NbWMo3 (I4mm)

The starting structure is that of Mo (Fm-3m), with 1/5 of the Mo replaced by W and 1/5 of the Mo replaced by Nb in one ordered arrangement.

Structure relaxed by r2SCAN in our DFT code. Also run on that structure: the hybrid HSE06 (our DFT code) and the hybrid HSE03+SOC (our DFT code). Relaxed separately: PBEsol (our DFT code).

Computing times, on virtual CPUs of a shared AMD EPYC server
Method | k-points | One run
r2SCAN (our DFT code) | 11×11×11 | 66 s on 1 CPU
r2SCAN (VASP) | 11×11×11 | not given
PBEsol (our DFT code) | 11×11×11 | 44 s on 1 CPU
r2SCAN+SOC (our DFT code) | 11×11×11 | 2.5 min on 1 CPU
HSE06 (our DFT code) | 10×10×10 | 74 s on 8 CPUs
HSE03+SOC (our DFT code) | 10×10×10 | 2.9 min on 16 CPUs
One run is the wall time to compute the 5-atom cell from scratch, at fixed geometry with those k-points, plus any analysis of its bands, orbitals and charges, which differs between methods.

HSE06 tends to make a metal's bands too wide and its moments too large, so a GGA is often nearer to measurement. HSE03+SOC tends to make a metal's bands too wide and its moments too large, so a GGA is often nearer to measurement. HSE03 is the screened hybrid HSE with about the range that was first printed for it, which is shorter than HSE06's. The density of states is a broadened average over interpolated bands, and can be 20% or more from the value at the Fermi level itself.

The crystal is tetragonal (I4mm). Its primitive cell in POSCAR format:
NbWMo3
1.0
0 -3.178 0
-3.178 0 0
1.589 -1.589 -7.9873
Nb Mo W
1 3 1
Direct
0.0007 0.9993 0.9987
0.6034 0.3966 0.7932
0.1996 0.8004 0.6009
0.7999 0.2001 0.4001
0.3964 0.6036 0.2071

Property | Method and value
Formation energy (eV/atom) | r2SCAN gives −0.059, PBEsol gives −0.057
Volume per atom (Å³) | r2SCAN gives 16.13, PBEsol gives 15.80
Bulk modulus (GPa) | PBEsol gives 268
Density of states at E_F (states/eV per atom) | r2SCAN gives 0.43, HSE06 gives 0.31, PBEsol gives 0.49, HSE03+SOC gives 0.34
Shear modulus (GPa) | PBEsol gives 121
Debye temperature from elasticity (K) | PBEsol gives 423
Highest phonon at Γ (cm⁻¹) | PBEsol gives 260

It has no band gap in r2SCAN. It has none in HSE06 or HSE03+SOC either.

At 0 K, PBEsol finds no imaginary vibration at the zone centre.